Relaxed structures: ScNbO4

In ScNbO4, one Nb atom in 4 was replaced by Ba, Gd or Er. All runs used one cell of 24 atoms, in which the atoms and the lattice relaxed.

ScNbO4 (P2/c), relaxed in WC (SIESTA):
{"group": "P2/c", "cell": {"a": 4.821, "b": 5.654, "c": 5.076, "beta": 91.23}, "sites": [["Nb", "2f", 0.5, 0.3147, 0.25], ["O", "4g", 0.2348, 0.1106, 0.0913], ["O", "4g", 0.2803, 0.3965, 0.5613], ["Sc", "2e", 0, 0.1852, 0.75]]}

Ba substituting for Nb in ScNbO4 (P2/c), 1 in 4, spin-polarized, relaxed in PBEsol (our DFT code):
24
Lattice="-5.0742 0 -5.2918 4.991 0 -5.0715 5.0326 -5.3499 0.1101" pbc="T T T"
Sc -0.073 -0.972 -9.068
Nb 2.328 -3.789 -8.863
O 3.326 -2.068 -8.069
O 3.744 -4.856 -7.983
O 0.711 -0.819 -7.161
O 1.519 -3.179 -7.048
Sc 5.101 -4.321 -6.381
Nb 2.464 -1.39 -6.422
O 3.409 -3.179 -5.796
O 4.217 -0.819 -5.683
O 6.9 -4.93 -5.21
O -1.227 -3.184 -5.172
O 1.185 -4.856 -4.861
O 1.602 -2.068 -4.775
O 3.965 -5.239 -4.71
O 6.206 -2.53 -4.366
Nb 2.601 -3.789 -3.981
Sc -0.031 -1.366 -3.886
O 3.797 -2.53 -3.186
O 6.038 -5.239 -2.842
O 1.164 -3.184 -2.601
O 3.103 -4.93 -2.342
Sc 4.901 -4.321 -1.171
Ba 2.506 -1.344 -1.24

Gd substituting for Nb in ScNbO4 (P2/c), 1 in 4, spin-polarized, relaxed in PBEsol (our DFT code):
24
Lattice="-4.8567 0 -5.194 4.9341 0 -5.1174 4.8954 -5.6909 0.0383" pbc="T T T"
Nb 2.539 -3.917 -8.955
Sc 0.068 -0.981 -9.022
O 3.782 -5.091 -8.093
O 3.548 -2.234 -8.026
O 1.456 -3.449 -7.326
O 1.203 -0.669 -7.238
Sc 4.98 -4.664 -6.37
Nb 2.496 -1.788 -6.425
O 3.789 -0.669 -5.613
O 3.536 -3.449 -5.525
O -0.945 -0.486 -5.52
O -1.283 -3.489 -5.354
O 1.21 -5.091 -4.758
O 1.444 -2.234 -4.825
O 6.162 -5.02 -4.638
O 6.235 -2.333 -4.595
Nb 2.453 -3.917 -3.896
Sc 0.029 -1.044 -3.867
O 3.614 -2.333 -3.062
O 3.687 -5.02 -3.019
O 1.341 -3.489 -2.379
O 1.003 -0.486 -2.214
Sc 4.869 -4.664 -1.287
Gd 2.457 -1.771 -1.27

Er substituting for Nb in ScNbO4 (P2/c), 1 in 4, spin-polarized, relaxed in PBEsol (our DFT code):
24
Lattice="-4.7786 0 -5.1374 4.928 0 -5.1297 4.8533 -5.6819 0.0038" pbc="T T T"
Sc 0.131 -0.978 -8.984
Nb 2.549 -3.891 -8.939
O 3.817 -5.051 -8.127
O 3.586 -2.231 -8.008
O 1.484 -3.446 -7.334
O 1.255 -0.647 -7.225
Sc 4.957 -4.668 -6.391
Nb 2.52 -1.784 -6.415
O 3.785 -0.647 -5.605
O 3.556 -3.446 -5.496
O -0.956 -0.553 -5.547
O -1.254 -3.467 -5.367
O 1.454 -2.231 -4.823
O 1.223 -5.051 -4.703
O 6.098 -5.023 -4.65
O 6.236 -2.289 -4.682
Nb 2.491 -3.891 -3.891
Sc 0.056 -1.044 -3.85
O 3.72 -5.023 -3.042
O 3.583 -2.289 -3.011
O 1.366 -3.467 -2.333
O 1.068 -0.553 -2.153
Sc 4.861 -4.668 -1.301
Er 2.445 -1.847 -1.281
